Relaxed structures: Ag7Cu

In Ag7Cu, every Cu atom was replaced by Ni, Pt or Au. Each began in the structure of Ag7Cu, and the atoms and the lattice relaxed within its symmetry.

Ag7Cu (C2/m), relaxed in r2SCAN+rVV10:
{"group": "C2/m", "cell": {"a": 9.546, "b": 2.842, "c": 9.81, "beta": 102.05}, "sites": [["Ag", "2c", 0, 0, 0.5], ["Ag", "4i", 0.0112, 0.5, 0.7636], ["Ag", "4i", 0.2339, 0.5, 0.1178], ["Ag", "4i", 0.2447, 0, 0.3723], ["Cu", "2a", 0, 0, 0]]}

Ag7Cu (C2/m), relaxed in HSE06:
{"group": "C2/m", "cell": {"a": 9.653, "b": 2.884, "c": 10.006, "beta": 101.36}, "sites": [["Ag", "2c", 0, 0, 0.5], ["Ag", "4i", 0.0098, 0.5, 0.7624], ["Ag", "4i", 0.2361, 0.5, 0.1183], ["Ag", "4i", 0.2452, 0, 0.3722], ["Cu", "2a", 0, 0, 0]]}

Ag7Cu (C2/m), relaxed in HISS:
{"group": "C2/m", "cell": {"a": 9.655, "b": 2.886, "c": 10.009, "beta": 101.35}, "sites": [["Ag", "2c", 0, 0, 0.5], ["Ag", "4i", 0.0097, 0.5, 0.7622], ["Ag", "4i", 0.2363, 0.5, 0.1183], ["Ag", "4i", 0.2452, 0, 0.3722], ["Cu", "2a", 0, 0, 0]]}

Ag7Ni (C2/m), relaxed in PBEsol:
{"group": "C2/m", "cell": {"a": 9.43, "b": 2.843, "c": 9.672, "beta": 102.03}, "sites": [["Ag", "2c", 0, 0, 0.5], ["Ag", "4i", 0.0121, 0.5, 0.7659], ["Ag", "4i", 0.2335, 0.5, 0.1166], ["Ag", "4i", 0.2441, 0, 0.3715], ["Ni", "2a", 0, 0, 0]]}

Ag7Ni (C2/m), relaxed in r2SCAN+rVV10:
{"group": "C2/m", "cell": {"a": 9.484, "b": 2.861, "c": 9.704, "beta": 102.26}, "sites": [["Ag", "2c", 0, 0, 0.5], ["Ag", "4i", 0.0132, 0.5, 0.7669], ["Ag", "4i", 0.2321, 0.5, 0.116], ["Ag", "4i", 0.2437, 0, 0.3714], ["Ni", "2a", 0, 0, 0]]}

Ag7Ni (C2/m), relaxed in HSE06:
{"group": "C2/m", "cell": {"a": 9.618, "b": 2.904, "c": 9.83, "beta": 102.31}, "sites": [["Ag", "2c", 0, 0, 0.5], ["Ag", "4i", 0.014, 0.5, 0.7683], ["Ag", "4i", 0.2313, 0.5, 0.1155], ["Ag", "4i", 0.2433, 0, 0.371], ["Ni", "2a", 0, 0, 0]]}

Ag7Ni (C2/m), relaxed in HISS:
{"group": "C2/m", "cell": {"a": 9.65, "b": 2.91, "c": 9.801, "beta": 102.81}, "sites": [["Ag", "2c", 0, 0, 0.5], ["Ag", "4i", 0.0148, 0.5, 0.7689], ["Ag", "4i", 0.2303, 0.5, 0.1151], ["Ag", "4i", 0.2425, 0, 0.3707], ["Ni", "2a", 0, 0, 0]]}

Ag7Pt (C2/m), relaxed in PBEsol:
{"group": "C2/m", "cell": {"a": 9.459, "b": 2.838, "c": 9.904, "beta": 99.91}, "sites": [["Ag", "2c", 0, 0, 0.5], ["Ag", "4i", 0.003, 0.5, 0.7542], ["Ag", "4i", 0.2462, 0.5, 0.1231], ["Ag", "4i", 0.249, 0, 0.3746], ["Pt", "2a", 0, 0, 0]]}

Ag7Pt (C2/m), relaxed in r2SCAN+rVV10:
{"group": "C2/m", "cell": {"a": 9.505, "b": 2.85, "c": 9.964, "beta": 99.84}, "sites": [["Ag", "2c", 0, 0, 0.5], ["Ag", "4i", 0.0033, 0.5, 0.7544], ["Ag", "4i", 0.2461, 0.5, 0.1231], ["Ag", "4i", 0.2489, 0, 0.3746], ["Pt", "2a", 0, 0, 0]]}

Ag7Pt (C2/m), relaxed in HSE06:
{"group": "C2/m", "cell": {"a": 9.617, "b": 2.905, "c": 10.034, "beta": 99.91}, "sites": [["Ag", "2c", 0, 0, 0.5], ["Ag", "4i", 0.0042, 0.5, 0.7566], ["Ag", "4i", 0.245, 0.5, 0.1216], ["Ag", "4i", 0.2486, 0, 0.374], ["Pt", "2a", 0, 0, 0]]}

Ag7Pt (C2/m), relaxed in HISS:
{"group": "C2/m", "cell": {"a": 9.618, "b": 2.907, "c": 10.029, "beta": 99.92}, "sites": [["Ag", "2c", 0, 0, 0.5], ["Ag", "4i", 0.0042, 0.5, 0.7568], ["Ag", "4i", 0.245, 0.5, 0.1215], ["Ag", "4i", 0.2485, 0, 0.3739], ["Pt", "2a", 0, 0, 0]]}

Ag7Au (C2/m), relaxed in PBEsol:
{"group": "C2/m", "cell": {"a": 9.52, "b": 2.849, "c": 9.987, "beta": 99.84}, "sites": [["Ag", "2c", 0, 0, 0.5], ["Ag", "4i", 0.0004, 0.5, 0.7495], ["Ag", "4i", 0.2496, 0.5, 0.1256], ["Ag", "4i", 0.2498, 0.5, 0.6246], ["Au", "2a", 0, 0, 0]]}

Ag7Au (C2/m), relaxed in r2SCAN+rVV10:
{"group": "C2/m", "cell": {"a": 9.579, "b": 2.86, "c": 10.05, "beta": 99.74}, "sites": [["Ag", "2c", 0, 0, 0.5], ["Ag", "4i", 0.0006, 0.5, 0.7494], ["Ag", "4i", 0.2494, 0.5, 0.1257], ["Ag", "4i", 0.2499, 0.5, 0.6246], ["Au", "2a", 0, 0, 0]]}

Ag7Au (C2/m), relaxed in HSE06:
{"group": "C2/m", "cell": {"a": 9.7, "b": 2.901, "c": 10.203, "beta": 99.71}, "sites": [["Ag", "2c", 0, 0, 0.5], ["Ag", "4i", 0.0012, 0.5, 0.7507], ["Ag", "4i", 0.2484, 0.5, 0.1249], ["Ag", "4i", 0.2499, 0, 0.375], ["Au", "2a", 0, 0, 0]]}

Ag7Au (C2/m), relaxed in HISS:
{"group": "C2/m", "cell": {"a": 9.702, "b": 2.899, "c": 10.209, "beta": 99.66}, "sites": [["Ag", "2c", 0, 0, 0.5], ["Ag", "4i", 0.0012, 0.5, 0.7509], ["Ag", "4i", 0.2483, 0.5, 0.1248], ["Ag", "4i", 0.2499, 0, 0.375], ["Au", "2a", 0, 0, 0]]}

Ag7Au (C2/m), held on the lattice of Ag7Cu, relaxed in r2SCAN:
{"group": "C2/m", "cell": {"a": 9.616, "b": 2.859, "c": 9.878, "beta": 102.07}, "sites": [["Ag", "2c", 0, 0, 0.5], ["Ag", "4i", 0.0003, 0.5, 0.749], ["Ag", "4i", 0.2496, 0.5, 0.6244], ["Ag", "4i", 0.25, 0.5, 0.126], ["Au", "2a", 0, 0, 0]]}

Ag7Au (C2/m), held on the lattice of Ag7Cu, relaxed in PBEsol:
{"group": "C2/m", "cell": {"a": 9.483, "b": 2.833, "c": 9.759, "beta": 101.96}, "sites": [["Ag", "2c", 0, 0, 0.5], ["Ag", "4i", 0, 0.5, 0.251], ["Ag", "4i", 0.2496, 0.5, 0.6244], ["Ag", "4i", 0.2497, 0, 0.8741], ["Au", "2a", 0, 0, 0]]}

Ag7Au (C2/m), held on the lattice of Ag7Cu, relaxed in r2SCAN+rVV10:
{"group": "C2/m", "cell": {"a": 9.547, "b": 2.842, "c": 9.81, "beta": 102.05}, "sites": [["Ag", "2c", 0, 0, 0.5], ["Ag", "4i", 0.0001, 0.5, 0.7489], ["Ag", "4i", 0.2496, 0.5, 0.6244], ["Ag", "4i", 0.2497, 0, 0.874], ["Au", "2a", 0, 0, 0]]}

Ag7Au (C2/m), held on the lattice of Ag7Cu, relaxed in HSE06:
{"group": "C2/m", "cell": {"a": 9.654, "b": 2.884, "c": 10.007, "beta": 101.36}, "sites": [["Ag", "2c", 0, 0, 0.5], ["Ag", "4i", 0.0007, 0.5, 0.7501], ["Ag", "4i", 0.2491, 0.5, 0.1253], ["Ag", "4i", 0.2498, 0.5, 0.6248], ["Au", "2a", 0, 0, 0]]}

Ag7Au (C2/m), held on the lattice of Ag7Cu, relaxed in HISS:
{"group": "C2/m", "cell": {"a": 9.653, "b": 2.886, "c": 10.01, "beta": 101.33}, "sites": [["Ag", "2c", 0, 0, 0.5], ["Ag", "4i", 0.0007, 0.5, 0.7503], ["Ag", "4i", 0.249, 0.5, 0.1252], ["Ag", "4i", 0.2498, 0.5, 0.6248], ["Au", "2a", 0, 0, 0]]}
